Relaxed structures: MgPt6Al

One point defect at a time was put into MgPt6Al: Al vacancy; Pt vacancy (next to 4 Mg and 8 Pt). The perfect cell has 32 atoms. Its lattice was held, and the atoms relaxed.

MgPt6Al (P4/mmm), relaxed in PBEsol (our DFT code):
{"group": "P4/mmm", "cell": {"a": 3.894, "c": 7.776}, "sites": [["Al", "1b", 0, 0, 0.5], ["Mg", "1a", 0, 0, 0], ["Pt", "1c", 0.5, 0.5, 0], ["Pt", "1d", 0.5, 0.5, 0.5], ["Pt", "4i", 0, 0.5, 0.2552]]}

MgPt6Al (P4/mmm), relaxed in AM05 (VASP):
{"group": "P4/mmm", "cell": {"a": 3.885, "c": 7.758}, "sites": [["Al", "1b", 0, 0, 0.5], ["Mg", "1a", 0, 0, 0], ["Pt", "1c", 0.5, 0.5, 0], ["Pt", "1d", 0.5, 0.5, 0.5], ["Pt", "4i", 0, 0.5, 0.2552]]}

MgPt6Al (P4/mmm), relaxed in r2SCAN+SOC (our DFT code):
{"group": "P4/mmm", "cell": {"a": 3.909, "c": 7.802}, "sites": [["Al", "1b", 0, 0, 0.5], ["Mg", "1a", 0, 0, 0], ["Pt", "1c", 0.5, 0.5, 0], ["Pt", "1d", 0.5, 0.5, 0.5], ["Pt", "4i", 0, 0.5, 0.2552]]}

A neutral Al vacancy in MgPt6Al (P4/mmm), 32-atom cell, relaxed in r2SCAN (our DFT code):
{"group": "I4/mmm", "cell": {"a": 7.822, "c": 15.615}, "sites": [["Al", "2b", 0, 0, 0.5], ["Al", "4c", 0, 0.5, 0], ["Mg", "4d", 0, 0.5, 0.25], ["Mg", "4e", 0, 0, 0.2499], ["Pt", "8f", 0.25, 0.25, 0.25], ["Pt", "8h", 0.2484, 0.2484, 0], ["Pt", "16n", 0, 0.2489, 0.1221], ["Pt", "16n", 0, 0.2509, 0.3785]]}

A neutral Al vacancy in MgPt6Al (P4/mmm), 32-atom cell, relaxed in PBEsol (our DFT code):
{"group": "I4/mmm", "cell": {"a": 7.788, "c": 15.552}, "sites": [["Al", "2b", 0, 0, 0.5], ["Al", "4c", 0, 0.5, 0], ["Mg", "4d", 0, 0.5, 0.25], ["Mg", "4e", 0, 0, 0.25], ["Pt", "8f", 0.25, 0.25, 0.25], ["Pt", "8h", 0.2481, 0.2481, 0], ["Pt", "16n", 0, 0.2482, 0.1218], ["Pt", "16n", 0, 0.251, 0.3783]]}

A neutral Al vacancy in MgPt6Al (P4/mmm), 32-atom cell, relaxed in r2SCAN+SOC (our DFT code):
{"group": "I4/mmm", "cell": {"a": 7.817, "c": 15.604}, "sites": [["Al", "2b", 0, 0, 0.5], ["Al", "4c", 0, 0.5, 0], ["Mg", "4d", 0, 0.5, 0.25], ["Mg", "4e", 0, 0, 0.2499], ["Pt", "8f", 0.25, 0.25, 0.25], ["Pt", "8h", 0.2483, 0.2483, 0], ["Pt", "16n", 0, 0.2487, 0.122], ["Pt", "16n", 0, 0.2509, 0.3784]]}

A neutral Pt vacancy (next to 4 Mg and 8 Pt) in MgPt6Al (P4/mmm), 32-atom cell, relaxed in r2SCAN (our DFT code):
{"group": "I4/mmm", "cell": {"a": 7.822, "c": 15.615}, "sites": [["Al", "8f", 0.25, 0.25, 0.25], ["Mg", "8h", 0.2406, 0.2406, 0.5], ["Pt", "2a", 0, 0, 0], ["Pt", "4c", 0, 0.5, 0], ["Pt", "4d", 0, 0.5, 0.25], ["Pt", "4e", 0, 0, 0.2489], ["Pt", "16n", 0, 0.2473, 0.3713], ["Pt", "16n", 0, 0.2508, 0.1267]]}

A neutral Pt vacancy (next to 4 Mg and 8 Pt) in MgPt6Al (P4/mmm), 32-atom cell, relaxed in PBEsol (our DFT code):
{"group": "I4/mmm", "cell": {"a": 7.788, "c": 15.552}, "sites": [["Al", "8f", 0.25, 0.25, 0.25], ["Mg", "8h", 0.2401, 0.2401, 0.5], ["Pt", "2a", 0, 0, 0], ["Pt", "4c", 0, 0.5, 0], ["Pt", "4d", 0, 0.5, 0.25], ["Pt", "4e", 0, 0, 0.2488], ["Pt", "16n", 0, 0.2476, 0.3712], ["Pt", "16n", 0, 0.2507, 0.1264]]}

A neutral Pt vacancy (next to 4 Mg and 8 Pt) in MgPt6Al (P4/mmm), 32-atom cell, relaxed in AM05 (VASP):
{"group": "I4/mmm", "cell": {"a": 7.77, "c": 15.515}, "sites": [["Al", "8f", 0.25, 0.25, 0.25], ["Mg", "8h", 0.2406, 0.2406, 0.5], ["Pt", "2a", 0, 0, 0], ["Pt", "4c", 0, 0.5, 0], ["Pt", "4d", 0, 0.5, 0.25], ["Pt", "4e", 0, 0, 0.2488], ["Pt", "16n", 0, 0.2476, 0.3711], ["Pt", "16n", 0, 0.2507, 0.1264]]}

A neutral Pt vacancy (next to 4 Mg and 8 Pt) in MgPt6Al (P4/mmm), 32-atom cell, relaxed in r2SCAN+SOC (our DFT code):
{"group": "I4/mmm", "cell": {"a": 7.817, "c": 15.604}, "sites": [["Al", "8f", 0.25, 0.25, 0.25], ["Mg", "8h", 0.2404, 0.2404, 0.5], ["Pt", "2a", 0, 0, 0], ["Pt", "4c", 0, 0.5, 0], ["Pt", "4d", 0, 0.5, 0.25], ["Pt", "4e", 0, 0, 0.2489], ["Pt", "16n", 0, 0.2471, 0.3712], ["Pt", "16n", 0, 0.2507, 0.1266]]}
